Relaxed structures: In3GaO6

Biaxial strain was applied to In3GaO6 in the (0001) plane. Positive strain is tensile. The atoms and the rest of the lattice relaxed, so that the only stress is the imposed one.

In3GaO6 (R3), -1% biaxial strain in the (0001) plane, relaxed in PBE (VASP):
{"group": "R3", "cell": {"a": 5.4, "c": 14.584}, "sites": [["Ga", "3a", 0, 0, 0.148], ["In", "3a", 0, 0, 0.3606], ["In", "3a", 0, 0, 0.6429], ["In", "3a", 0, 0, 0.8566], ["O", "9b", 0.007, 0.717, 0.246], ["O", "9b", 0.0101, 0.3722, 0.4179]]}

In3GaO6 (R3), -2% biaxial strain in the (0001) plane, relaxed in PBE (VASP):
{"group": "R3", "cell": {"a": 5.346, "c": 14.724}, "sites": [["Ga", "3a", 0, 0, 0.1488], ["In", "3a", 0, 0, 0.3599], ["In", "3a", 0, 0, 0.6437], ["In", "3a", 0, 0, 0.8557], ["O", "9b", 0.0072, 0.7168, 0.246], ["O", "9b", 0.0096, 0.3722, 0.418]]}

In3GaO6 (R3), -3% biaxial strain in the (0001) plane, relaxed in PBE (VASP):
{"group": "R3", "cell": {"a": 5.291, "c": 14.869}, "sites": [["Ga", "3a", 0, 0, 0.1495], ["In", "3a", 0, 0, 0.3592], ["In", "3a", 0, 0, 0.6446], ["In", "3a", 0, 0, 0.8548], ["O", "9b", 0.0075, 0.7166, 0.2459], ["O", "9b", 0.0091, 0.3721, 0.418]]}

In3GaO6 (R3), -3% biaxial strain in the (0001) plane, other dimensions held, relaxed in PBE (VASP):
{"group": "R3", "cell": {"a": 5.291, "c": 14.449}, "sites": [["Ga", "3a", 0, 0, 0.1486], ["In", "3a", 0, 0, 0.3613], ["In", "3a", 0, 0, 0.6435], ["In", "3a", 0, 0, 0.8568], ["O", "9b", 0.0081, 0.718, 0.2458], ["O", "9b", 0.0093, 0.3734, 0.4175]]}
